Relaxed structures: In2Si2O7

Films of In2Si2O7 with (110) faces were cut to different thicknesses. Each has the bulk's composition, and bare surfaces. The in-plane lattice was held at the bulk's, and all atoms relaxed.

In2Si2O7 (C2/m), relaxed in PBEsol (Quantum ESPRESSO):
{"group": "C2/m", "cell": {"a": 6.624, "b": 8.632, "c": 4.723, "beta": 102.7}, "sites": [["In", "4g", 0, 0.3075, 0], ["O", "2c", 0, 0, 0.5], ["O", "4i", 0.1073, 0.5, 0.282], ["O", "8j", 0.2358, 0.1571, 0.2184], ["Si", "4i", 0.2221, 0, 0.4098]]}

The (110) surface of In2Si2O7 (C2/m), 5.2 Å film, relaxed in PBEsol (Quantum ESPRESSO):
11
Lattice="4.7207 -0.0026 0 -0.7259 5.3937 0 0 0 17.0708" pbc="T T F"
O 3.31 3.243 6.438
O 1.552 1.039 6.463
In -0.107 4.708 7.054
Si 2.311 2.248 7.286
O 1.211 3.306 7.978
O 3.082 1.523 8.535
O -0.493 5.138 9.093
Si 3.854 0.799 9.785
In 0.825 3.736 10.017
O -0.108 2.01 10.608
O 2.129 5.197 10.633

The (110) surface of In2Si2O7 (C2/m), 10.4 Å film, relaxed in PBEsol (Quantum ESPRESSO):
22
Lattice="4.7207 -0.0026 0 -0.7259 5.3937 0 0 0 22.2554" pbc="T T F"
O 3.241 3.296 6.372
O 1.599 1.005 6.604
In -0.085 4.642 7.069
Si 2.344 2.286 7.315
O 1.232 3.287 8.075
O 3.335 1.713 8.491
O 3.984 4.894 9.036
Si 3.824 0.724 9.682
In 0.708 3.634 10.139
O 2.544 0.076 10.456
O 0.006 1.685 10.664
O 2.161 2.889 11.591
O -0.378 4.498 11.8
In 1.458 0.941 12.117
Si 3.063 3.848 12.573
O 2.177 5.072 13.219
O 3.552 2.859 13.764
O 0.934 1.287 14.181
Si -0.178 2.288 14.941
In 1.525 5.326 15.187
O 0.567 3.569 15.651
O 3.646 1.276 15.883

The (110) surface of In2Si2O7 (C2/m), 15.6 Å film, relaxed in PBEsol (Quantum ESPRESSO):
33
Lattice="4.7207 -0.0026 0 -0.7259 5.3937 0 0 0 27.44" pbc="T T F"
O 3.235 3.281 6.37
O 1.589 1.002 6.594
In -0.097 4.639 7.054
Si 2.331 2.28 7.315
O 1.218 3.287 8.068
O 3.297 1.709 8.51
O 3.976 4.904 9.013
Si 3.822 0.72 9.688
In 0.7 3.635 10.132
O 2.546 0.065 10.476
O 0.003 1.702 10.653
O 2.125 2.887 11.68
O -0.466 4.571 11.69
In 1.439 0.919 12.127
Si 3.056 3.905 12.571
O 2.127 5.051 13.297
O 3.805 3.048 13.72
O 0.762 1.049 14.143
Si -0.168 2.194 14.869
In 1.449 5.18 15.313
O 3.355 1.528 15.75
O 0.763 3.212 15.76
O 2.886 4.397 16.787
O 1.069 0.64 16.964
In 2.188 2.464 17.308
Si 3.787 5.376 17.752
O 3.633 1.193 18.427
O -0.409 4.39 18.93
O 1.67 2.812 19.372
Si 0.558 3.819 20.125
In 2.985 1.46 20.386
O 1.299 5.097 20.846
O -0.346 2.818 21.07
